Relaxed structures: Sb2Se3

Sheets with different numbers of (100) layers were taken from layered Sb2Se3, stacked as in the bulk. Each sheet stands free in vacuum, and its atoms and in-plane lattice relaxed.

Sb2Se3 (Pnma), relaxed in LDA (CP2K):
{"group": "Pnma", "cell": {"a": 11.734, "b": 3.974, "c": 11.212}, "sites": [["Sb", "4c", 0.0213, 0.25, 0.3302], ["Sb", "4c", 0.1494, 0.75, 0.0395], ["Se", "4c", 0.055, 0.25, 0.8658], ["Se", "4c", 0.1298, 0.75, 0.4485], ["Se", "4c", 0.2153, 0.25, 0.1979]]}

A sheet of Sb2Se3 (Pnma), 1 layer, relaxed in LDA (CP2K):
10
Lattice="9.8324 0 0 0 3.9523 0 0 0 18.1063" pbc="T T F"
Se 8.096 2.964 6.034
Sb 9.557 0.988 7.189
Se 4.748 0.988 7.294
Sb 6.357 2.964 8.31
Se 1.591 2.964 8.655
Se 8.242 0.988 9.451
Sb 3.476 0.988 9.797
Se 5.085 2.964 10.812
Sb 0.275 2.964 10.918
Se 1.736 0.988 12.072

A sheet of Sb2Se3 (Pnma), 2 layers, relaxed in LDA (CP2K):
20
Lattice="11.0916 0 0 0 3.9563 0 0 0 24.0556" pbc="T T F"
Se 8.969 2.967 6.464
Se 6.044 0.989 7.378
Sb 10.614 0.989 7.373
Se 1.561 2.967 8.495
Sb 7.298 2.967 8.666
Sb 3.646 0.989 9.387
Se 9.592 0.989 9.748
Se 5.064 2.967 10.603
Sb 0.435 2.967 10.866
Se 2.233 0.989 11.666
Se 7.779 2.967 12.389
Sb 5.981 0.989 13.189
Se 10.61 0.989 13.453
Se 4.046 2.967 14.307
Sb 9.192 2.967 14.669
Sb 1.753 0.989 15.39
Se 7.107 0.989 15.56
Se 0.498 2.967 16.678
Sb 5.068 2.967 16.683
Se 3.424 0.989 17.592
